Relaxed structures: SrCuMnAs2

In SrCuMnAs2, every Cu atom was replaced by Ni, Ag or Au. Each began in the structure of SrCuMnAs2, and the atoms and the lattice relaxed within its symmetry.

SrCuMnAs2 (I-4m2), spin-polarized, relaxed in r2SCAN (VASP):
{"group": "I-4m2", "cell": {"a": 4.061, "c": 12.507}, "sites": [["As", "4e", 0, 0, 0.3651], ["Cu", "2d", 0, 0.5, 0.75], ["Mn", "2c", 0, 0.5, 0.25], ["Sr", "2a", 0, 0, 0]]}

SrNiMnAs2 (I-4m2), spin-polarized, relaxed in PBEsol (GPAW):
{"group": "I-4m2", "cell": {"a": 3.988, "c": 11.677}, "sites": [["As", "4e", 0, 0, 0.3611], ["Mn", "2c", 0, 0.5, 0.25], ["Ni", "2d", 0, 0.5, 0.75], ["Sr", "2a", 0, 0, 0]]}

SrAgMnAs2 (I-4m2), held on the lattice of SrCuMnAs2, spin-polarized, relaxed in r2SCAN (VASP):
{"group": "I-4m2", "cell": {"a": 4.061, "c": 12.506}, "sites": [["Ag", "2d", 0, 0.5, 0.75], ["As", "4e", 0, 0, 0.3774], ["Mn", "2c", 0, 0.5, 0.25], ["Sr", "2a", 0, 0, 0]]}

SrAgMnAs2 (I-4m2), held on the lattice of SrCuMnAs2, spin-polarized, relaxed in PBEsol (GPAW):
{"group": "I-4m2", "cell": {"a": 4.033, "c": 11.902}, "sites": [["Ag", "2d", 0, 0.5, 0.75], ["As", "4e", 0, 0, 0.3791], ["Mn", "2c", 0, 0.5, 0.25], ["Sr", "2a", 0, 0, 0]]}
